Orthorhombic TiV2Ir5 from first principles

The starting structure is that of Ti3Pt5 (Ibam), with the Ti on one of its sites replaced by V, and Pt replaced by Ir.

Method
VASP relaxed the atoms and the lattice in PBE, with PBE PAW potentials (Ti_pv, V_pv, Ir), a 520 eV cutoff, Gaussian smearing of 0.1 eV and 6×6×6 k-points along the computed cell's own vectors. The spins are collinear and spin–orbit coupling is left out, so no moment has an orbital part. An atom's moment is the part within a sphere round it, so the atoms' moments needn't add up to the cell's.

Computing times, on virtual CPUs of a shared server
Method | k-points | Work | Runs | Total CPU time
PBE (VASP) | 6×6×6 | 1 cell of 16 atoms, relaxed | 4 | 5.6 h
A total includes any relaxation, mostly from another method's geometry, and further runs for band edges, spin states, other properties or references, whose cells and meshes can differ.

The PBE formation energy is against the pure elements, each relaxed by the same method, and has no fitted corrections. In a test on known compounds, such values lay typically 0.05 eV per atom from measured enthalpies, and over 0.18 in one case of ten. It doesn't show whether the crystal is stable against other compounds.

Results
Net spin moment of the 16-atom cell: PBE gives 0.00 μB
Formation energy: PBE gives −0.520 eV/atom
Volume: PBE gives 14.39 Å³ per atom

In PBE the state given has no atom with a moment of 0.1 μB or more, and no gap or one of under 0.1 eV. Its spins started with sizes of 2.5 μB on V. The crystal was first relaxed from a start with parallel spins, and two other patterns of signs were then tried at that geometry. Both ended with much the same moments as the first. An order that wasn't tried may lie lower. The relaxation kept the symmetry of the atoms and their starting spins. Any distortions of under 0.02 Å were then averaged out.

Structure
The crystal is orthorhombic, Ibam (No. 72), with a = 5.428 Å, b = 10.891 Å, c = 7.788 Å. These and the sites are of the conventional cell, and the computed one has 16 atoms.

Element | Site | Position | Spin moment in PBE (μB)
Ti | 4a | 0, 0, 1/4 | 0.00
V | 8j | 0.2695, 0.1380, 0 | 0.00
Ir | 8j | 0.2575, 0.3816, 0 | 0.00
Ir | 8g | 0, 0.2526, 1/4 | 0.00
Ir | 4b | 0, 1/2, 1/4 | 0.00